Tetragonal RhPtAgAl3 from first principles

This crystal was modelled from RhPtNiAl3 (P4mm; itself made from NiAl by substitution) by replacing Ni by Ag.

Method
We optimised the atoms and lattice with plane-wave PBEsol, keeping the symmetry. For comparison we relaxed it with the machine-learned potential PET-OMat-S.

Computing times, on virtual CPUs of a shared Intel Xeon (Granite Rapids) server
Method | k-points | One run
PBEsol | 14×14×4 | 69 s on 1 CPU
r2SCAN | 14×14×4 | 1.7 min on 1 CPU
PET-OMat-S | n/a | under 1 s on 1 CPU
One run is the wall time to compute the 6-atom cell from scratch, at fixed geometry with those k-points, plus any analysis of its bands, orbitals and charges, which differs between methods.

PBEsol: This metal's shear constants change too much with the k-mesh or smearing to give. The plasma energy is the unscreened one, from the bands' slopes on the Fermi surface, which was sampled on a fine grid of its own, and not on the k-mesh. It is not the plasmon's energy, which is shifted by transitions between bands. Among metals that have been measured, Drude fits to optical data mostly come within 10% of such values for simple and noble metals. They are up to about 40% lower for transition metals and their compounds, and lower still for strongly correlated ones. The mean over directions is a root mean square. Spin-orbit coupling can matter with Pt: in tests on metals with 5d elements, it lowered the plasma energy by 5% typically and 17% at most. The product ρλ of resistivity and mean free path follows from the Fermi surface alone, which was sampled on a fine grid of its own, and not on the k-mesh. It assumes one mean free path λ for all electrons, and gives neither ρ nor λ by itself. The smaller it is, the less resistivity a thin film's or wire's surfaces add. As a guide to real films it is rough: among metals that have been measured, fits to resistivity against thickness match it for some, and are larger for most, at times tenfold. The mean over directions is a harmonic one, and can be far from the value in any one direction: here the values in the basal plane and along c differ by a factor of up to 2.2. Spin-orbit coupling can matter with Pt: in tests on W and Pt, it raised ρλ by 10 to 25%.

Structure
The crystal is tetragonal (P4mm). Its primitive cell in POSCAR format:
RhPtAgAl3
1.0
3.0542 0 0
0 3.0542 0
0 0 9.2929
Al Ag Rh Pt
3 1 1 1
Direct
0.5 0.5 0.1736
0.5 0.5 0.4788
0.5 0.5 0.8481
0 0 0.6608
0 0 0.3302
0 0 0.0084

Stability
At 0 K, PET-OMat-S finds no imaginary vibration in a supercell of 24 atoms.

Properties
Formation energy (eV/atom): PBEsol gives −0.699, PET-OMat-S gives −0.688
Volume per atom (Å³): PBEsol gives 14.45, PET-OMat-S gives 14.95
Drude plasma energy (mean over directions), in eV: PBEsol gives 5.27
Resistivity times mean free path, ρλ (mean over directions), in 10⁻¹⁶ Ω m²: PBEsol gives 12.6

It has no band gap in PBEsol.